Cubic Li16EuAl12 from first principles

The starting structure is that of Mg16EuAl12 (I-43m), with Mg replaced by Li.

VASP relaxed the atoms and the lattice in PBE+U, with PBE PAW potentials (Li_sv, Al, Eu), a 520 eV cutoff, Gaussian smearing of 0.1 eV, U = 6 eV on Eu f and 4×4×4 k-points along the computed cell's own vectors. The spins are collinear and spin–orbit coupling is left out, so no moment has an orbital part. An atom's moment is the part within a sphere round it, so the atoms' moments needn't add up to the cell's.

Computing times, on virtual CPUs of a shared Intel Xeon server
Method | k-points | Work | Runs | Total CPU time
PBE+U (VASP) | 4×4×4 | 1 cell of 29 atoms, relaxed | 2 | 2.2 h
A total includes any relaxation, mostly from another method's geometry, and further runs for band edges, spin states, other properties or references, whose cells and meshes can differ.

The PBE+U formation energy is against the pure elements, each relaxed by the same method, and has no fitted corrections. In a test on known compounds, such values lay typically 0.05 eV per atom from measured enthalpies, and over 0.18 in one case of ten. It doesn't show whether the crystal is stable against other compounds.

The crystal is cubic (I-43m). Its 29-atom cell in POSCAR format:
Li16EuAl12
1.0
-5.0888 5.0888 5.0888
5.0888 -5.0888 5.0888
5.0888 5.0888 -5.0888
Li Al Eu
16 12 1
Direct
0.371 0 0
0.5867 0.3131 0
0.3131 0.5867 0
0 0.371 0
0.4133 0.4133 0.7264
0.2736 0.6869 0.6869
0.6869 0.2736 0.6869
0.629 0.629 0.629
0.3131 0 0.5867
0 0.3131 0.5867
0.4133 0.7264 0.4133
0.7264 0.4133 0.4133
0 0 0.371
0 0.5867 0.3131
0.5867 0 0.3131
0.6869 0.6869 0.2736
0.621 0.8111 0
0.8111 0.621 0
0.1889 0.1889 0.8098
0.621 0 0.8111
0 0.621 0.8111
0.8111 0 0.621
0 0.8111 0.621
0.1902 0.379 0.379
0.379 0.1902 0.379
0.8098 0.1889 0.1889
0.1889 0.8098 0.1889
0.379 0.379 0.1902
0 0 0

Spin moments in μB, in the same order of atoms:
PBE+U: 0.00 0.00 0.00 0.00 0.00 0.00 0.00 0.00 0.00 0.00 0.00 0.00 0.00 0.00 0.00 0.00 0.00 0.00 0.00 0.00 0.00 0.00 0.00 0.00 0.00 0.00 0.00 0.00 6.70

Property | Method and value
Net spin moment of the 29-atom cell | PBE+U gives 7.13 μB
Formation energy | PBE+U gives −0.125 eV/atom
Volume | PBE+U gives 18.18 Å³ per atom

In PBE+U the state given has parallel spins, and no gap or one of under 0.1 eV. Its spins started with sizes of 7 μB on Eu. The crystal was relaxed from a start with parallel spins. No other order was tried, so the true one is left open. The relaxation kept the symmetry of the atoms and their starting spins. Any distortions of under 0.02 Å were then averaged out.